Monoclinic HfW2TiO8 from first principles

The starting structure is that of TiO2 (P4_2/mnm), with 1/2 of the Ti replaced by W and 1/4 of the Ti replaced by Hf in one ordered arrangement.

Method
Structure relaxed by PBEsol in the program VASP. Relaxed separately: the machine-learned potential PET-OMat-S.

Computing times, on virtual CPUs of a shared server
Method | k-points | One run
PBEsol (VASP) | 7×11×3 | 4.8 min on 2 CPUs
rSCAN (VASP) | 7×11×3 | 5.4 min on 6 CPUs
PET-OMat-S | n/a | under 1 s on 1 CPU
One run is the wall time to compute the 12-atom cell from scratch, at fixed geometry with those k-points, plus any analysis of its bands, orbitals and charges, which differs between methods.

The density of states is a broadened average over interpolated bands, and can be 20% or more from the value at the Fermi level itself.

Properties
Property | PBEsol | PET-OMat-S
Formation energy (eV/atom) | −2.590 | n/a
Volume per atom (Å³) | 11.28 | 12.04
Density of states within 0.4 eV of E_F (states/eV per atom) | 0.38 | n/a

It has no band gap in PBEsol, and the states at the Fermi level are mainly W d and Ti d.

Stability
At 0 K, PET-OMat-S finds it unstable, with imaginary vibration at the zone centre (down to 246i cm⁻¹).

Structure
Monoclinic, Pm (No. 6), with a = 4.810 Å, b = 2.918 Å, c = 9.645 Å, β = 90.1°
O 1b (0.321, 1/2, 0.657), 1a (0.804, 0, 0.606), 1a (0.209, 0, 0.895), 1b (0.699, 1/2, 0.851), 1b (0.275, 1/2, 0.143), 1a (0.776, 0, 0.101), 1a (0.211, 0, 0.396), 1b (0.706, 1/2, 0.350)
Ti 1a (0.501, 0, 0.753)
Hf 1b (0.007, 1/2, 0.508)
W 1b (0.994, 1/2, 0.994), 1a (0.497, 0, 0.247)